Relaxed structures: SiS2

In SiS2, a fraction x of the S atoms was replaced by Te. Every composition used one cell of 6 atoms with 4 of these sites, and the atoms and the lattice relaxed.

Si2TeS3 (C2), relaxed in r2SCAN (VASP):
{"group": "C2", "cell": {"a": 10.379, "b": 5.683, "c": 6.058, "beta": 120.4}, "sites": [["S", "2a", 0, 0.6545, 0], ["S", "4c", 0.2437, 0.1203, 0.191], ["Si", "4c", 0.1288, 0.8667, 0.8891], ["Te", "2b", 0, 0.1214, 0.5]]}

Si2TeS3 (C2), relaxed in PBEsol (VASP):
{"group": "C2", "cell": {"a": 10.29, "b": 5.611, "c": 5.965, "beta": 120.34}, "sites": [["S", "2a", 0, 0.6452, 0], ["S", "4c", 0.2442, 0.1201, 0.2006], ["Si", "4c", 0.1288, 0.8665, 0.8893], ["Te", "2b", 0, 0.1316, 0.5]]}

Si2TeS3 (C2), relaxed in LDA (Quantum ESPRESSO):
{"group": "C2", "cell": {"a": 10.239, "b": 5.5, "c": 5.819, "beta": 119.84}, "sites": [["S", "2a", 0, 0.6378, 0], ["S", "4c", 0.2443, 0.1203, 0.2079], ["Si", "4c", 0.1288, 0.8658, 0.8894], ["Te", "2b", 0, 0.1401, 0.5]]}

SiTeS (I212121), relaxed in r2SCAN (VASP):
{"group": "I2_12_12_1", "cell": {"a": 5.751, "b": 6.335, "c": 9.443}, "sites": [["S", "4b", 0.25, 0.4385, 0.5], ["Si", "4c", 0, 0.25, 0.615], ["Te", "4a", 0.245, 0, 0.25]]}

SiTeS (I212121), relaxed in PBEsol (VASP):
{"group": "I2_12_12_1", "cell": {"a": 5.645, "b": 6.186, "c": 9.386}, "sites": [["S", "4b", 0.25, 0.4496, 0.5], ["Si", "4c", 0, 0.25, 0.6153], ["Te", "4a", 0.2315, 0, 0.25]]}

SiTeS (I212121), relaxed in LDA (Quantum ESPRESSO):
{"group": "I2_12_12_1", "cell": {"a": 5.551, "b": 6.024, "c": 9.373}, "sites": [["S", "4b", 0.25, 0.4567, 0.5], ["Si", "4c", 0, 0.25, 0.6151], ["Te", "4a", 0.2236, 0, 0.25]]}

Si2Te3S (C2), relaxed in r2SCAN (VASP):
{"group": "C2", "cell": {"a": 11.201, "b": 6.415, "c": 6.164, "beta": 120.94}, "sites": [["S", "2a", 0, 0.0721, 0], ["Si", "4c", 0.1192, 0.8844, 0.8871], ["Te", "2b", 0, 0.6533, 0.5], ["Te", "4c", 0.2474, 0.1279, 0.757]]}

Si2Te3S (C2), relaxed in PBEsol (VASP):
{"group": "C2", "cell": {"a": 11.101, "b": 6.226, "c": 6.01, "beta": 120.53}, "sites": [["S", "2a", 0, 0.0883, 0], ["Si", "4c", 0.1194, 0.8865, 0.8893], ["Te", "2b", 0, 0.6417, 0.5], ["Te", "4c", 0.2499, 0.6235, 0.2559]]}

Si2Te3S (C2), relaxed in LDA (Quantum ESPRESSO):
{"group": "C2", "cell": {"a": 11.177, "b": 5.974, "c": 5.817, "beta": 119.15}, "sites": [["S", "2a", 0, 0.1025, 0], ["Si", "4c", 0.1193, 0.8894, 0.891], ["Te", "2b", 0, 0.6323, 0.5], ["Te", "4c", 0.246, 0.6182, 0.2643]]}

SiTe2 (I-42d), relaxed in r2SCAN (VASP):
{"group": "I-42d", "cell": {"a": 6.474, "c": 9.903}, "sites": [["Si", "4a", 0, 0, 0], ["Te", "8d", 0.2313, 0.75, 0.125]]}
